Li2Al4PtNi (R-3m)

Li2Al4PtNi was built from Li2Mg4PtNi (R-3m; itself made from LiMg2Pt by substitution) by replacing Mg by Al.

Structure relaxed by PBE in the program VASP. Relaxed separately: the machine-learned potential PET-OMat-S.

Computing times, on virtual CPUs of a shared server
Method | k-points | One run
PBE (VASP) | 9×9×9 | 2.7 min on 1 CPU
PET-OMat-S | n/a | under 1 s on 1 CPU
One run is the wall time to compute the 8-atom cell from scratch, at fixed geometry with those k-points, plus any analysis of its bands, orbitals and charges, which differs between methods.

The density of states is a broadened average over interpolated bands, and can be 20% or more from the value at the Fermi level itself. The properties listed below are for a state with no moment on Ni.

data_Li2Al4PtNi
_symmetry_space_group_name_H-M 'R-3m'
_symmetry_Int_Tables_number 166
_cell_length_a 4.239
_cell_length_b 4.239
_cell_length_c 20.731
_cell_angle_alpha 90
_cell_angle_beta 90
_cell_angle_gamma 120
loop_
_atom_site_label
_atom_site_fract_x
_atom_site_fract_y
_atom_site_fract_z
Li1 0 0 0.2519
Al1 0 0 0.3787
Al2 0 0 0.1283
Ni1 0 0 0.5
Pt1 0 0 0

Formation energy (eV/atom): PBE gives −0.647, PET-OMat-S gives −0.651
Volume per atom (Å³): PBE gives 13.44, PET-OMat-S gives 13.42
Bulk modulus (GPa): PET-OMat-S gives 112
Density of states at E_F (states/eV per atom): PBE gives 0.25

It has no band gap in PBE.

At 0 K, PET-OMat-S finds no imaginary vibration in a supercell of 32 atoms.